Relaxed structures: Sc2O3

Films of Sc2O3 with (0001) faces were cut to different thicknesses. Each has the bulk's composition, and bare surfaces. The in-plane lattice was held at the bulk's, and all atoms relaxed.

The (0001) surface of Sc2O3 (R-3c), 4.8 Å film, relaxed in r2SCAN (VASP):
10
Lattice="5.3484 0 0 -2.6742 4.6319 0 0 0 17.1352" pbc="T T F"
Sc 2.674 1.544 6.849
O 0.838 1.544 7.403
O -1.756 3.134 7.403
O 0.918 4.586 7.403
Sc 0 0 8.568
Sc 0 3.088 8.568
O -0.838 1.544 9.732
O 1.756 3.134 9.732
O -0.918 4.586 9.732
Sc 2.674 1.544 10.286

The (0001) surface of Sc2O3 (R-3c), 7.2 Å film, relaxed in r2SCAN (VASP):
15
Lattice="5.3484 0 0 -2.6742 4.6319 0 0 0 19.5277" pbc="T T F"
O 3.566 0 7.454
O 0.891 1.544 7.454
O -1.783 3.088 7.454
Sc 0 0 8.271
Sc 2.674 1.544 8.271
Sc 0 3.088 8.271
O 1.783 0 9.764
O -0.891 1.544 9.764
O 1.783 3.088 9.764
Sc 0 0 11.257
Sc 2.674 1.544 11.257
Sc 0 3.088 11.257
O 3.566 0 12.073
O 0.891 1.544 12.073
O -1.783 3.088 12.073

The (0001) surface of Sc2O3 (R-3c), 9.6 Å film, relaxed in r2SCAN (VASP):
20
Lattice="5.3484 0 0 -2.6742 4.6319 0 0 0 21.9203" pbc="T T F"
O 3.706 0 7.423
O 0.821 1.423 7.423
O -1.853 3.209 7.423
Sc 2.674 1.544 8.021
Sc 0 3.088 8.021
Sc 0 0 8.603
O 1.984 0 9.661
O -0.992 1.718 9.661
O 1.682 2.914 9.661
Sc 2.674 1.544 10.96
Sc 0 3.088 10.96
O 3.364 0 12.26
O 0.992 1.718 12.26
O -1.682 2.914 12.26
Sc 0 0 13.318
Sc 2.674 1.544 13.9
Sc 0 3.088 13.9
O 1.643 0 14.497
O -0.821 1.423 14.497
O 1.853 3.209 14.497
